Relaxed structures: WSiC2

One point defect at a time was put into WSiC2: Si vacancy; W-on-Si antisite; W vacancy. The perfect cell has 32 atoms. Its lattice was held, and the atoms relaxed.

A neutral Si vacancy in WSiC2 (P63mc), 32-atom cell, relaxed in PBEsol:
{"group": "P3m1", "cell": {"a": 6.172, "c": 11.184}, "sites": [["C", "1a", 0, 0, 0.0134], ["C", "1a", 0, 0, 0.4855], ["C", "1b", "1/3", "2/3", 0.7429], ["C", "1c", "2/3", "1/3", 0.2385], ["C", "3d", 0.0068, 0.5034, 0.0134], ["C", "3d", 0.1662, 0.3324, 0.2389], ["C", "3d", 0.3549, 0.1774, 0.7544], ["C", "3d", 0.5029, 0.0059, 0.5206], ["Si", "1a", 0, 0, 0.1845], ["Si", "3d", 0.0009, 0.5005, 0.6918], ["Si", "3d", 0.5004, 0.0009, 0.1887], ["W", "1b", "1/3", "2/3", 0.9299], ["W", "1c", "2/3", "1/3", 0.4314], ["W", "3d", 0.1734, 0.3468, 0.429], ["W", "3d", 0.3359, 0.168, 0.9274]]}

A neutral W-on-Si antisite in WSiC2 (P63mc), 32-atom cell, relaxed in PBEsol:
{"group": "P3m1", "cell": {"a": 6.172, "c": 11.184}, "sites": [["C", "1a", 0, 0, 0.02], ["C", "1a", 0, 0, 0.5237], ["C", "1b", "1/3", "2/3", 0.7403], ["C", "1c", "2/3", "1/3", 0.242], ["C", "3d", 0.0056, 0.5028, 0.5139], ["C", "3d", 0.1666, 0.3331, 0.2411], ["C", "3d", 0.3598, 0.1799, 0.7398], ["C", "3d", 0.5, 0.0001, 0.0156], ["Si", "1a", 0, 0, 0.1887], ["Si", "3d", 0.0013, 0.5006, 0.1896], ["Si", "3d", 0.0048, 0.5024, 0.6834], ["W", "1a", 0, 0, 0.7116], ["W", "1b", "1/3", "2/3", 0.9326], ["W", "1c", "2/3", "1/3", 0.4301], ["W", "3d", 0.1626, 0.3252, 0.4299], ["W", "3d", 0.3296, 0.1648, 0.9263]]}
